SrIr6SiAs3 (P-6m2)

The starting structure is a calculated one from the Open Quantum Materials Database.

We optimised the atoms and lattice with plane-wave r2SCAN in our DFT code, keeping the symmetry. For comparison we relaxed it with PBEsol (our DFT code), the machine-learned potential PET-OMat-S and the hybrid HSE06 (our DFT code).

Computing times, on virtual CPUs of a shared AMD EPYC server
Method | k-points | One run
r2SCAN (our DFT code) | 6×6×9 | 95 s on 1 CPU
r2SCAN (VASP) | 6×6×9 | not given
PBEsol (our DFT code) | 6×6×9 | 62 s on 1 CPU
TM (VASP) | 6×6×9 | not given
r2SCAN+rVV10 (our DFT code) | 6×6×9 | 54 s on 1 CPU
HSE06 (our DFT code) | 6×6×9 | 1.7 min on 12 CPUs
PET-OMat-S | n/a | under 1 s on 1 CPU
One run is the wall time to compute the 11-atom cell from scratch, at fixed geometry with those k-points, plus any analysis of its bands, orbitals and charges, which differs between methods.

HSE06 tends to make a metal's bands too wide and its moments too large, so a GGA is often nearer to measurement. The density of states is a broadened average over interpolated bands, and can be 20% or more from the value at the Fermi level itself.

data_SrIr6SiAs3
_symmetry_space_group_name_H-M 'P-6m2'
_symmetry_Int_Tables_number 187
_cell_length_a 7.181
_cell_length_b 7.181
_cell_length_c 3.879
_cell_angle_alpha 90
_cell_angle_beta 90
_cell_angle_gamma 120
loop_
_atom_site_label
_atom_site_fract_x
_atom_site_fract_y
_atom_site_fract_z
Si1 0 0 0
As1 0.0465 0.5232 0.5
Sr1 0.6667 0.3333 0
Ir1 0.1969 0.3937 0
Ir2 0.2571 0.1286 0.5

At 0 K, PBEsol finds no imaginary vibration at the zone centre, though PET-OMat-S finds it unstable against strain.

Property | Method and value
Formation energy (eV/atom) | r2SCAN gives −0.497, PBEsol gives −0.463, PET-OMat-S gives −0.428, HSE06 gives −0.605
Bulk modulus (GPa) | PBEsol gives 225
Density of states within 0.4 eV of E_F (states/eV per atom) | r2SCAN gives 0.39, PBEsol gives 0.41, HSE06 gives 0.30
Shear modulus (GPa) | PBEsol gives 73